Relaxed structures: Ba4CaInAl5

In Ba4CaInAl5, one Al atom in 20 (4-fold site) was replaced by Si or Hg. All runs used one cell of 44 atoms, in which the atoms and the lattice relaxed.

Ba4CaInAl5 (P-6m2), relaxed in r2SCAN (our DFT code):
{"group": "P-6m2", "cell": {"a": 6.031, "c": 10.928}, "sites": [["Al", "2h", "1/3", "2/3", 0.3197], ["Al", "3k", 0.5116, 0.0232, 0.5], ["Ba", "2g", 0, 0, 0.3265], ["Ba", "2i", "2/3", "1/3", 0.1945], ["Ca", "1c", "1/3", "2/3", 0], ["In", "1a", 0, 0, 0]]}

Ba4CaInAl5 (P-6m2), relaxed in PBEsol (our DFT code):
{"group": "P-6m2", "cell": {"a": 5.932, "c": 10.747}, "sites": [["Al", "2h", "1/3", "2/3", 0.3121], ["Al", "3k", 0.5096, 0.0192, 0.5], ["Ba", "2g", 0, 0, 0.3266], ["Ba", "2i", "2/3", "1/3", 0.1959], ["Ca", "1c", "1/3", "2/3", 0], ["In", "1a", 0, 0, 0]]}

Ba4CaInAl5 (P-6m2), relaxed in BEEF-vdW (VASP):
{"group": "P-6m2", "cell": {"a": 6.037, "c": 10.911}, "sites": [["Al", "2h", "1/3", "2/3", 0.3157], ["Al", "3k", 0.5109, 0.0218, 0.5], ["Ba", "2g", 0, 0, 0.3286], ["Ba", "2i", "2/3", "1/3", 0.196], ["Ca", "1c", "1/3", "2/3", 0], ["In", "1a", 0, 0, 0]]}

Ba4CaInAl5 (P-6m2), relaxed in HSE06 (our DFT code):
{"group": "P-6m2", "cell": {"a": 6.042, "c": 10.915}, "sites": [["Al", "2h", "1/3", "2/3", 0.32], ["Al", "3k", 0.5123, 0.0246, 0.5], ["Ba", "2g", 0, 0, 0.3282], ["Ba", "2i", "2/3", "1/3", 0.1948], ["Ca", "1c", "1/3", "2/3", 0], ["In", "1a", 0, 0, 0]]}

Si substituting for Al (4-fold site) in Ba4CaInAl5 (P-6m2), 1 in 20, relaxed in r2SCAN (our DFT code):
{"group": "Amm2", "cell": {"a": 10.914, "b": 12.058, "c": 20.927}, "sites": [["Al", "2b", 0.5, 0, 0.7542], ["Al", "4c", 0.3127, 0, 0.668], ["Al", "4c", 0.3561, 0, 0.1689], ["Al", "4e", 0.5, 0.1164, 0.3743], ["Al", "4e", 0.5, 0.1175, 0.8722], ["Al", "4e", 0.5, 0.1247, 0.6232], ["Al", "4e", 0.5, 0.1527, 0.1146], ["Al", "4e", 0.5, 0.2479, 0.5022], ["Al", "8f", 0.316, 0.2497, 0.4155], ["Ba", "4c", 0.1939, 0, 0.8331], ["Ba", "4c", 0.1954, 0, 0.3339], ["Ba", "4c", 0.325, 0, 0.4995], ["Ba", "4c", 0.3264, 0, 0.0013], ["Ba", "8f", 0.1933, 0.2478, 0.5829], ["Ba", "8f", 0.3282, 0.2458, 0.2495], ["Ca", "2a", 0, 0, 0.1676], ["Ca", "2a", 0, 0, 0.6669], ["Ca", "4d", 0, 0.2491, 0.4167], ["In", "2a", 0, 0, 0.0023], ["In", "2a", 0, 0, 0.5005], ["In", "4d", 0, 0.2487, 0.2495], ["Si", "2b", 0.5, 0, 0.2687]]}

Si substituting for Al (4-fold site) in Ba4CaInAl5 (P-6m2), 1 in 20, relaxed in PBEsol (our DFT code):
{"group": "Amm2", "cell": {"a": 10.727, "b": 11.833, "c": 20.515}, "sites": [["Al", "2b", 0.5, 0, 0.7542], ["Al", "4c", 0.3096, 0, 0.667], ["Al", "4c", 0.3228, 0, 0.1685], ["Al", "4e", 0.5, 0.1168, 0.3728], ["Al", "4e", 0.5, 0.1186, 0.8722], ["Al", "4e", 0.5, 0.1296, 0.6228], ["Al", "4e", 0.5, 0.1375, 0.1194], ["Al", "4e", 0.5, 0.2492, 0.5036], ["Al", "8f", 0.3106, 0.2497, 0.416], ["Ba", "4c", 0.1947, 0, 0.8329], ["Ba", "4c", 0.1965, 0, 0.3329], ["Ba", "4c", 0.3253, 0, 0.4997], ["Ba", "4c", 0.3265, 0, 0.0001], ["Ba", "8f", 0.1948, 0.2497, 0.0836], ["Ba", "8f", 0.3282, 0.2471, 0.2499], ["Ca", "2a", 0, 0, 0.1683], ["Ca", "2a", 0, 0, 0.6664], ["Ca", "4d", 0, 0.2494, 0.4169], ["In", "2a", 0, 0, 0.002], ["In", "2a", 0, 0, 0.5002], ["In", "4d", 0, 0.249, 0.7501], ["Si", "2b", 0.5, 0, 0.2595]]}

Si substituting for Al (4-fold site) in Ba4CaInAl5 (P-6m2), 1 in 20, relaxed in BEEF-vdW (VASP):
{"group": "Amm2", "cell": {"a": 10.887, "b": 12.052, "c": 20.913}, "sites": [["Al", "2b", 0.5, 0, 0.2544], ["Al", "4c", 0.3118, 0, 0.1672], ["Al", "4c", 0.3349, 0, 0.6689], ["Al", "4e", 0.5, 0.1159, 0.873], ["Al", "4e", 0.5, 0.1176, 0.372], ["Al", "4e", 0.5, 0.1285, 0.1227], ["Al", "4e", 0.5, 0.1431, 0.6173], ["Al", "4e", 0.5, 0.249, 0.0037], ["Al", "8f", 0.3138, 0.2494, 0.9158], ["Ba", "4c", 0.1953, 0, 0.3328], ["Ba", "4c", 0.197, 0, 0.8332], ["Ba", "4c", 0.3273, 0, 0.9996], ["Ba", "4c", 0.3281, 0, 0.5002], ["Ba", "8f", 0.1954, 0.2498, 0.0835], ["Ba", "8f", 0.33, 0.2469, 0.7498], ["Ca", "2a", 0, 0, 0.1664], ["Ca", "2a", 0, 0, 0.6683], ["Ca", "4d", 0, 0.2493, 0.9169], ["In", "2a", 0, 0, 0.0003], ["In", "2a", 0, 0, 0.5022], ["In", "4d", 0, 0.2494, 0.2501], ["Si", "2b", 0.5, 0, 0.7636]]}

Si substituting for Al (4-fold site) in Ba4CaInAl5 (P-6m2), 1 in 20, relaxed in HSE06 (our DFT code):
{"group": "Amm2", "cell": {"a": 10.884, "b": 12.085, "c": 20.983}, "sites": [["Al", "2b", 0.5, 0, 0.2547], ["Al", "4c", 0.3142, 0, 0.1676], ["Al", "4c", 0.3505, 0, 0.6694], ["Al", "4e", 0.5, 0.1147, 0.8726], ["Al", "4e", 0.5, 0.116, 0.372], ["Al", "4e", 0.5, 0.1273, 0.1228], ["Al", "4e", 0.5, 0.1491, 0.6154], ["Al", "4e", 0.5, 0.2494, 0.0039], ["Al", "8f", 0.3181, 0.2488, 0.9157], ["Ba", "4c", 0.1945, 0, 0.3329], ["Ba", "4c", 0.1963, 0, 0.8338], ["Ba", "4c", 0.3273, 0, 0.5009], ["Ba", "4c", 0.3279, 0, 0.9991], ["Ba", "8f", 0.1943, 0.2481, 0.0831], ["Ba", "8f", 0.3295, 0.2461, 0.7496], ["Ca", "2a", 0, 0, 0.1667], ["Ca", "2a", 0, 0, 0.6678], ["Ca", "4d", 0, 0.249, 0.9168], ["In", "2a", 0, 0, 0.0005], ["In", "2a", 0, 0, 0.502], ["In", "4d", 0, 0.2498, 0.7498], ["Si", "2b", 0.5, 0, 0.7672]]}

Hg substituting for Al (4-fold site) in Ba4CaInAl5 (P-6m2), 1 in 20, relaxed in r2SCAN (our DFT code):
{"group": "Amm2", "cell": {"a": 10.898, "b": 12.095, "c": 21.039}, "sites": [["Al", "2b", 0.5, 0, 0.7564], ["Al", "4c", 0.3196, 0, 0.6672], ["Al", "4c", 0.3333, 0, 0.1654], ["Al", "4e", 0.5, 0.1163, 0.8723], ["Al", "4e", 0.5, 0.1168, 0.3764], ["Al", "4e", 0.5, 0.1319, 0.621], ["Al", "4e", 0.5, 0.1417, 0.1173], ["Al", "4e", 0.5, 0.2476, 0.5034], ["Al", "8f", 0.3175, 0.2496, 0.916], ["Ba", "4c", 0.1942, 0, 0.3349], ["Ba", "4c", 0.1956, 0, 0.8328], ["Ba", "4c", 0.325, 0, 0.5009], ["Ba", "4c", 0.3267, 0, 0.9995], ["Ba", "8f", 0.1952, 0.2497, 0.5831], ["Ba", "8f", 0.3282, 0.2495, 0.2492], ["Ca", "2a", 0, 0, 0.1678], ["Ca", "2a", 0, 0, 0.6673], ["Ca", "4d", 0, 0.2485, 0.9169], ["Hg", "2b", 0.5, 0, 0.2626], ["In", "2a", 0, 0, 0.0026], ["In", "2a", 0, 0, 0.5001], ["In", "4d", 0, 0.2493, 0.2506]]}

Hg substituting for Al (4-fold site) in Ba4CaInAl5 (P-6m2), 1 in 20, relaxed in PBEsol (our DFT code):
{"group": "Amm2", "cell": {"a": 10.741, "b": 11.877, "c": 20.64}, "sites": [["Al", "2b", 0.5, 0, 0.7549], ["Al", "4c", 0.3122, 0, 0.6669], ["Al", "4c", 0.3159, 0, 0.1651], ["Al", "4e", 0.5, 0.1175, 0.3757], ["Al", "4e", 0.5, 0.1177, 0.8725], ["Al", "4e", 0.5, 0.1317, 0.622], ["Al", "4e", 0.5, 0.1349, 0.1199], ["Al", "4e", 0.5, 0.2487, 0.5036], ["Al", "8f", 0.3114, 0.2499, 0.9162], ["Ba", "4c", 0.1953, 0, 0.3344], ["Ba", "4c", 0.1968, 0, 0.833], ["Ba", "4c", 0.3254, 0, 0.5007], ["Ba", "4c", 0.3265, 0, 0.9992], ["Ba", "8f", 0.1967, 0.25, 0.5832], ["Ba", "8f", 0.3273, 0.2499, 0.7495], ["Ca", "2a", 0, 0, 0.1675], ["Ca", "2a", 0, 0, 0.6671], ["Ca", "4d", 0, 0.2489, 0.917], ["Hg", "2b", 0.5, 0, 0.2581], ["In", "2a", 0, 0, 0.0018], ["In", "2a", 0, 0, 0.5], ["In", "4d", 0, 0.2493, 0.251]]}

Hg substituting for Al (4-fold site) in Ba4CaInAl5 (P-6m2), 1 in 20, relaxed in BEEF-vdW (VASP):
{"group": "Amm2", "cell": {"a": 10.903, "b": 12.091, "c": 21.054}, "sites": [["Al", "2b", 0.5, 0, 0.7559], ["Al", "4c", 0.3164, 0, 0.667], ["Al", "4c", 0.318, 0, 0.1633], ["Al", "4e", 0.5, 0.117, 0.8723], ["Al", "4e", 0.5, 0.1176, 0.3775], ["Al", "4e", 0.5, 0.1331, 0.6215], ["Al", "4e", 0.5, 0.136, 0.1188], ["Al", "4e", 0.5, 0.2485, 0.5038], ["Al", "8f", 0.3139, 0.2497, 0.9162], ["Ba", "4c", 0.1952, 0, 0.3351], ["Ba", "4c", 0.1971, 0, 0.8329], ["Ba", "4c", 0.3272, 0, 0.5012], ["Ba", "4c", 0.3284, 0, 0.9986], ["Ba", "8f", 0.1968, 0.25, 0.083], ["Ba", "8f", 0.3292, 0.2497, 0.7493], ["Ca", "2a", 0, 0, 0.1678], ["Ca", "2a", 0, 0, 0.6672], ["Ca", "4d", 0, 0.2487, 0.9171], ["Hg", "2b", 0.5, 0, 0.2589], ["In", "2a", 0, 0, 0.0023], ["In", "2a", 0, 0, 0.5], ["In", "4d", 0, 0.2497, 0.2511]]}

Hg substituting for Al (4-fold site) in Ba4CaInAl5 (P-6m2), 1 in 20, relaxed in HSE06 (our DFT code):
{"group": "Amm2", "cell": {"a": 10.891, "b": 12.12, "c": 21.073}, "sites": [["Al", "2b", 0.5, 0, 0.7569], ["Al", "4c", 0.321, 0, 0.667], ["Al", "4c", 0.3301, 0, 0.1653], ["Al", "4e", 0.5, 0.1156, 0.872], ["Al", "4e", 0.5, 0.1159, 0.3757], ["Al", "4e", 0.5, 0.1337, 0.6208], ["Al", "4e", 0.5, 0.1399, 0.118], ["Al", "4e", 0.5, 0.2481, 0.5042], ["Al", "8f", 0.3185, 0.2499, 0.916], ["Ba", "4c", 0.1942, 0, 0.335], ["Ba", "4c", 0.1957, 0, 0.8328], ["Ba", "4c", 0.3273, 0, 0.5009], ["Ba", "4c", 0.3285, 0, 0.9994], ["Ba", "8f", 0.1953, 0.2498, 0.583], ["Ba", "8f", 0.3297, 0.25, 0.7492], ["Ca", "2a", 0, 0, 0.1679], ["Ca", "2a", 0, 0, 0.6672], ["Ca", "4d", 0, 0.2487, 0.917], ["Hg", "2b", 0.5, 0, 0.2612], ["In", "2a", 0, 0, 0.0025], ["In", "2a", 0, 0, 0.5001], ["In", "4d", 0, 0.2498, 0.2509]]}
